LuCu2As2 (P-3m1)

This crystal was built from UCu2As2 (P-3m1) by replacing U by Lu.

PBEsol: plane-wave DFT (our DFT code), gave the structure
HSE06: hybrid DFT (our DFT code), at the PBEsol geometry
MACE-MPA-0: machine-learned potential, relaxed for itself
r2SCAN: meta-GGA DFT (VASP), relaxed for itself

Computing times, on virtual CPUs of a shared AMD EPYC server
Method | k-points | One run
PBEsol (our DFT code) | 10×10×6 | 38 s on 1 CPU
r2SCAN (VASP) | 10×10×6 | not given
HSE06 (our DFT code) | 8×8×5 | 41 s on 16 CPUs
HSEsol (our DFT code) | 8×8×5 | 70 s on 16 CPUs
MACE-MPA-0 | n/a | under 1 s on 1 CPU
One run is the wall time to compute the 5-atom cell from scratch, at fixed geometry with those k-points, plus any analysis of its bands, orbitals and charges, which differs between methods.

HSE06 tends to make a metal's bands too wide and its moments too large, so a GGA is often nearer to measurement. The density of states is a broadened average over interpolated bands, and can be 20% or more from the value at the Fermi level itself.

The crystal is trigonal (P-3m1). Its primitive cell in POSCAR format:
LuCu2As2
1.0
1.9977 -3.4602 0
1.9977 3.4602 0
0 0 6.3198
Cu As Lu
2 2 1
Direct
0.6667 0.3333 0.3552
0.3333 0.6667 0.6448
0.6667 0.3333 0.7432
0.3333 0.6667 0.2568
0 0 0

At 0 K, MACE-MPA-0 finds no imaginary vibration in a supercell of 40 atoms.

Property | Method and value
Formation energy (eV/atom) | PBEsol gives −0.568, MACE-MPA-0 gives −0.596, r2SCAN gives −0.676
Volume per atom (Å³) | PBEsol gives 17.47, MACE-MPA-0 gives 18.22, r2SCAN gives 18.00
Bulk modulus (GPa) | MACE-MPA-0 gives 99
Density of states at E_F (states/eV per atom) | PBEsol gives 0.40, HSE06 gives 0.32, r2SCAN gives 0.42

It has no band gap in PBEsol, and the states at the Fermi level are mainly As p and Cu d. It has none in HSE06 or HSEsol either. MS-B86bl in the program VASP has no result, as its relaxation didn't settle in 14 steps.